Relaxed structures: Au3Cd2

In Au3Cd2, every Cd atom was replaced by In or Hg. Each began in the structure of Au3Cd2, and the atoms and the lattice relaxed within its symmetry.

Au3In2 (C2/m), held on the lattice of Au3Cd2, relaxed in PBEsol (VASP):
{"group": "C2/m", "cell": {"a": 9.143, "b": 4.146, "c": 6.49, "beta": 133.24}, "sites": [["Au", "2d", 0, 0.5, 0.5], ["Au", "4i", 0.1978, 0.5, 0.1051], ["In", "4i", 0.087, 0, 0.2957]]}
